Relaxed structures: AlBO3

In AlBO3, every Al atom was replaced by Sc or Ga. Each began in the structure of AlBO3, and the atoms and the lattice relaxed within its symmetry.

GaBO3 (R-3c), held on the lattice of AlBO3, relaxed in r2SCAN (VASP):
{"group": "R-3c", "cell": {"a": 4.465, "c": 13.729}, "sites": [["B", "6a", 0, 0, 0.25], ["Ga", "6b", 0, 0, 0], ["O", "18e", 0, 0.3043, 0.25]]}

GaBO3 (R-3c), held on the lattice of AlBO3, relaxed in PBE (SIESTA):
{"group": "R-3c", "cell": {"a": 4.513, "c": 13.844}, "sites": [["B", "6a", 0, 0, 0.25], ["Ga", "6b", 0, 0, 0], ["O", "18e", 0, 0.3034, 0.75]]}
